Ba3Ca4O7 (Immm)

Ba3Ca4O7 was modelled from Ba3Sr4O7 (Immm) by replacing Sr by Ca.

How was it computed?
Structure relaxed by r2SCAN in our DFT code. Also run on that structure: the hybrid HSE06 (our DFT code). Relaxed separately: PBEsol (our DFT code).

Computing times, on virtual CPUs of a shared AMD EPYC server
Method | k-points | One run
r2SCAN (our DFT code) | 9×9×9 | 3.4 min on 2 CPUs
r2SCAN (VASP) | 9×9×9 | not given
PBEsol (our DFT code) | 9×9×9 | 2.8 min on 1 CPU
r2SCAN+D4 (our DFT code) | 9×9×9 | 83 s on 2 CPUs
HSE06 (our DFT code) | 9×9×9 | 2.1 min on 16 CPUs
SCAN0 (VASP) | 4×4×4 | not given
One run is the wall time to compute the 14-atom cell from scratch, at fixed geometry with those k-points, plus any analysis of its bands, orbitals and charges, which differs between methods. Semilocal runs correct the energies, forces and stresses of SCAN0 (VASP) for a coarse k-mesh, and a single run's time leaves them out.

A machine-learned potential finds that this structure, once disturbed, distorts and gains at least 22 meV per atom.

Where are the atoms?
The crystal is orthorhombic (Immm). Its primitive cell in POSCAR format:
Ba3Ca4O7
1.0
0 0 3.6157
0 5.1838 0
-12.8437 -2.5919 -1.8078
O Ca Ba
7 4 3
Direct
0 0.5 0
0.4246 0.9246 0.8491
0.5754 0.0754 0.1509
0.2712 0.7712 0.5424
0.7288 0.2288 0.4576
0.1373 0.6373 0.2746
0.8627 0.3627 0.7254
0.716 0.716 0.432
0.284 0.284 0.568
0.5723 0.5723 0.1447
0.4277 0.4277 0.8553
0 0 0
0.8526 0.8526 0.7052
0.1474 0.1474 0.2948

What does the calculation predict?
Band gap (eV): r2SCAN gives 2.74, HSE06 gives 3.78, PBEsol gives 2.13
Formation energy (eV/atom): r2SCAN gives −2.871, PBEsol gives −2.718
Volume per atom (Å³): r2SCAN gives 17.19, PBEsol gives 16.80
Harmonic-mean electron mass (m_e): r2SCAN gives 0.717, PBEsol gives 0.707

In r2SCAN the gap is direct; the valence edge is mainly O p; the conduction edge is mainly Ba d and Ca d. SCAN0 typically makes a semiconductor's gap 0.7 eV too wide. The hybrid SCAN0 in the program VASP disagrees on the band gap, giving 4.78 eV.

What is known of its stability?
At 0 K, PBEsol finds it unstable, with imaginary vibration at the zone centre (down to 141i cm⁻¹).